Relaxed structures: Mg2VO4

In Mg2VO4, one Mg atom in 8 was replaced by Si, Nb or Ta. All runs used one cell of 28 atoms, in which the atoms and the lattice relaxed.

Si substituting for Mg in Mg2VO4 (Fd-3m), 1 in 8, spin-polarized, relaxed in PBEsol:
{"group": "P2/m", "cell": {"a": 5.888, "b": 5.878, "c": 8.211, "beta": 90.14}, "sites": [["Mg", "1d", 0.5, 0, 0], ["Mg", "1f", 0, 0.5, 0.5], ["Mg", "1h", 0.5, 0.5, 0.5], ["Mg", "4o", 0.2505, 0.2492, 0.7502], ["O", "2m", 0.0025, 0, 0.7775], ["O", "2m", 0.4952, 0, 0.7519], ["O", "2n", 0.012, 0.5, 0.748], ["O", "2n", 0.495, 0.5, 0.7599], ["O", "4o", 0.2212, 0.2176, 0.9994], ["O", "4o", 0.2488, 0.2513, 0.4989], ["Si", "1a", 0, 0, 0], ["V", "2m", 0.2497, 0, 0.3711], ["V", "2n", 0.2406, 0.5, 0.1228]]}

Si substituting for Mg in Mg2VO4 (Fd-3m), 1 in 8, spin-polarized, relaxed in r2SCAN:
{"group": "P2/m", "cell": {"a": 5.909, "b": 5.931, "c": 8.131, "beta": 90.25}, "sites": [["Mg", "1b", 0, 0.5, 0], ["Mg", "1c", 0, 0, 0.5], ["Mg", "1e", 0.5, 0.5, 0], ["Mg", "4o", 0.2492, 0.2513, 0.7493], ["O", "2m", 0.0072, 0, 0.7524], ["O", "2m", 0.4981, 0, 0.728], ["O", "2n", 0.0102, 0.5, 0.7431], ["O", "2n", 0.4816, 0.5, 0.7551], ["O", "4o", 0.2511, 0.2515, 0.0068], ["O", "4o", 0.2802, 0.212, 0.5012], ["Si", "1g", 0.5, 0, 0.5], ["V", "2m", 0.2497, 0, 0.1278], ["V", "2n", 0.2614, 0.5, 0.3769]]}

Si substituting for Mg in Mg2VO4 (Fd-3m), 1 in 8, spin-polarized, relaxed in HISS:
{"group": "P2/m", "cell": {"a": 5.886, "b": 5.902, "c": 8.107, "beta": 90.27}, "sites": [["Mg", "1b", 0, 0.5, 0], ["Mg", "1c", 0, 0, 0.5], ["Mg", "1e", 0.5, 0.5, 0], ["Mg", "4o", 0.2492, 0.2518, 0.7497], ["O", "2m", 0.0054, 0, 0.7529], ["O", "2m", 0.4996, 0, 0.2717], ["O", "2n", 0.0103, 0.5, 0.744], ["O", "2n", 0.4812, 0.5, 0.7563], ["O", "4o", 0.2511, 0.2487, 0.0084], ["O", "4o", 0.2815, 0.2116, 0.5019], ["Si", "1g", 0.5, 0, 0.5], ["V", "2m", 0.2495, 0, 0.1288], ["V", "2n", 0.262, 0.5, 0.3767]]}

Si substituting for Mg in Mg2VO4 (Fd-3m), 1 in 8, spin-polarized, relaxed in HSE06:
{"group": "P2/m", "cell": {"a": 5.902, "b": 5.921, "c": 8.142, "beta": 90.27}, "sites": [["Mg", "1b", 0, 0.5, 0], ["Mg", "1c", 0, 0, 0.5], ["Mg", "1e", 0.5, 0.5, 0], ["Mg", "4o", 0.2491, 0.2518, 0.7494], ["O", "2m", 0.0054, 0, 0.7527], ["O", "2m", 0.4999, 0, 0.2717], ["O", "2n", 0.0097, 0.5, 0.7443], ["O", "2n", 0.4813, 0.5, 0.7565], ["O", "4o", 0.2511, 0.249, 0.008], ["O", "4o", 0.2809, 0.2121, 0.5019], ["Si", "1g", 0.5, 0, 0.5], ["V", "2m", 0.2495, 0, 0.1285], ["V", "2n", 0.2621, 0.5, 0.3762]]}

Nb substituting for Mg in Mg2VO4 (Fd-3m), 1 in 8, spin-polarized, relaxed in PBEsol:
{"group": "P2/m", "cell": {"a": 5.944, "b": 5.942, "c": 8.391, "beta": 90.02}, "sites": [["Mg", "1b", 0, 0.5, 0], ["Mg", "1e", 0.5, 0.5, 0], ["Mg", "1g", 0.5, 0, 0.5], ["Mg", "4o", 0.2555, 0.2517, 0.7542], ["Nb", "1c", 0, 0, 0.5], ["O", "2m", 0.0025, 0, 0.256], ["O", "2m", 0.4946, 0, 0.7457], ["O", "2n", 0.0105, 0.5, 0.7537], ["O", "2n", 0.4943, 0.5, 0.7525], ["O", "4o", 0.2439, 0.2432, 0.5006], ["O", "4o", 0.25, 0.2531, 0.9995], ["V", "2m", 0.2587, 0, 0.1216], ["V", "2n", 0.2462, 0.5, 0.365]]}

Nb substituting for Mg in Mg2VO4 (Fd-3m), 1 in 8, spin-polarized, relaxed in r2SCAN:
{"group": "P2/m", "cell": {"a": 5.979, "b": 5.976, "c": 8.382, "beta": 90.05}, "sites": [["Mg", "1d", 0.5, 0, 0], ["Mg", "1f", 0, 0.5, 0.5], ["Mg", "1h", 0.5, 0.5, 0.5], ["Mg", "4o", 0.2586, 0.2533, 0.7436], ["Nb", "1a", 0, 0, 0], ["O", "2m", 0.0031, 0, 0.7604], ["O", "2m", 0.4938, 0, 0.7543], ["O", "2n", 0.0156, 0.5, 0.7454], ["O", "2n", 0.4916, 0.5, 0.7465], ["O", "4o", 0.24, 0.2331, 0.9964], ["O", "4o", 0.25, 0.2553, 0.4986], ["V", "2m", 0.2571, 0, 0.3803], ["V", "2n", 0.2453, 0.5, 0.1357]]}

Nb substituting for Mg in Mg2VO4 (Fd-3m), 1 in 8, spin-polarized, relaxed in HISS:
{"group": "P2/m", "cell": {"a": 5.974, "b": 5.966, "c": 8.343, "beta": 90.11}, "sites": [["Mg", "1d", 0.5, 0, 0], ["Mg", "1f", 0, 0.5, 0.5], ["Mg", "1h", 0.5, 0.5, 0.5], ["Mg", "4o", 0.2595, 0.2544, 0.743], ["Nb", "1a", 0, 0, 0], ["O", "2m", 0.003, 0, 0.7628], ["O", "2m", 0.4941, 0, 0.7538], ["O", "2n", 0.0182, 0.5, 0.7446], ["O", "2n", 0.4914, 0.5, 0.747], ["O", "4o", 0.2371, 0.2297, 0.9965], ["O", "4o", 0.2504, 0.2537, 0.4971], ["V", "2m", 0.2575, 0, 0.3798], ["V", "2n", 0.244, 0.5, 0.1369]]}

Nb substituting for Mg in Mg2VO4 (Fd-3m), 1 in 8, spin-polarized, relaxed in HSE06:
{"group": "P2/m", "cell": {"a": 5.984, "b": 5.981, "c": 8.37, "beta": 90.07}, "sites": [["Mg", "1d", 0.5, 0, 0], ["Mg", "1f", 0, 0.5, 0.5], ["Mg", "1h", 0.5, 0.5, 0.5], ["Mg", "4o", 0.2594, 0.2541, 0.7432], ["Nb", "1a", 0, 0, 0], ["O", "2m", 0.0027, 0, 0.7623], ["O", "2m", 0.4942, 0, 0.7538], ["O", "2n", 0.0176, 0.5, 0.7445], ["O", "2n", 0.4918, 0.5, 0.7469], ["O", "4o", 0.2376, 0.2306, 0.9966], ["O", "4o", 0.2505, 0.2536, 0.4973], ["V", "2m", 0.2573, 0, 0.3798], ["V", "2n", 0.244, 0.5, 0.1368]]}

Ta substituting for Mg in Mg2VO4 (Fd-3m), 1 in 8, spin-polarized, relaxed in PBEsol:
{"group": "P2/m", "cell": {"a": 5.956, "b": 5.942, "c": 8.426, "beta": 90.02}, "sites": [["Mg", "1d", 0.5, 0, 0], ["Mg", "1f", 0, 0.5, 0.5], ["Mg", "1h", 0.5, 0.5, 0.5], ["Mg", "4o", 0.2574, 0.2522, 0.744], ["O", "2m", 0.0005, 0, 0.2379], ["O", "2m", 0.4955, 0, 0.7559], ["O", "2n", 0.0119, 0.5, 0.7463], ["O", "2n", 0.4939, 0.5, 0.7474], ["O", "4o", 0.2398, 0.2368, 0.9968], ["O", "4o", 0.2496, 0.2538, 0.5012], ["Ta", "1a", 0, 0, 0], ["V", "2m", 0.2587, 0, 0.379], ["V", "2n", 0.2456, 0.5, 0.1361]]}

Ta substituting for Mg in Mg2VO4 (Fd-3m), 1 in 8, spin-polarized, relaxed in r2SCAN:
{"group": "P2/m", "cell": {"a": 5.987, "b": 5.978, "c": 8.39, "beta": 90.12}, "sites": [["Mg", "1d", 0.5, 0, 0], ["Mg", "1f", 0, 0.5, 0.5], ["Mg", "1h", 0.5, 0.5, 0.5], ["Mg", "4o", 0.2593, 0.2533, 0.7432], ["O", "2m", 0.0045, 0, 0.7621], ["O", "2m", 0.4938, 0, 0.7548], ["O", "2n", 0.0168, 0.5, 0.745], ["O", "2n", 0.4918, 0.5, 0.7465], ["O", "4o", 0.2388, 0.2315, 0.996], ["O", "4o", 0.2501, 0.2554, 0.4986], ["Ta", "1a", 0, 0, 0], ["V", "2m", 0.2576, 0, 0.3805], ["V", "2n", 0.2446, 0.5, 0.1367]]}

Ta substituting for Mg in Mg2VO4 (Fd-3m), 1 in 8, spin-polarized, relaxed in HISS:
{"group": "P2/m", "cell": {"a": 5.98, "b": 5.968, "c": 8.348, "beta": 90.15}, "sites": [["Mg", "1d", 0.5, 0, 0], ["Mg", "1f", 0, 0.5, 0.5], ["Mg", "1h", 0.5, 0.5, 0.5], ["Mg", "4o", 0.2601, 0.2545, 0.7427], ["O", "2m", 0.0039, 0, 0.7628], ["O", "2m", 0.4944, 0, 0.7538], ["O", "2n", 0.0184, 0.5, 0.7446], ["O", "2n", 0.4916, 0.5, 0.7468], ["O", "4o", 0.2374, 0.2298, 0.9963], ["O", "4o", 0.2505, 0.2539, 0.4971], ["Ta", "1a", 0, 0, 0], ["V", "2m", 0.2574, 0, 0.38], ["V", "2n", 0.244, 0.5, 0.1373]]}

Ta substituting for Mg in Mg2VO4 (Fd-3m), 1 in 8, spin-polarized, relaxed in HSE06:
{"group": "P2/m", "cell": {"a": 5.991, "b": 5.983, "c": 8.377, "beta": 90.1}, "sites": [["Mg", "1d", 0.5, 0, 0], ["Mg", "1f", 0, 0.5, 0.5], ["Mg", "1h", 0.5, 0.5, 0.5], ["Mg", "4o", 0.2601, 0.2541, 0.7429], ["O", "2m", 0.004, 0, 0.7626], ["O", "2m", 0.4945, 0, 0.7538], ["O", "2n", 0.0179, 0.5, 0.7444], ["O", "2n", 0.4921, 0.5, 0.7469], ["O", "4o", 0.2378, 0.2305, 0.9963], ["O", "4o", 0.2508, 0.2539, 0.4974], ["Ta", "1a", 0, 0, 0], ["V", "2m", 0.2572, 0, 0.3801], ["V", "2n", 0.2438, 0.5, 0.1372]]}
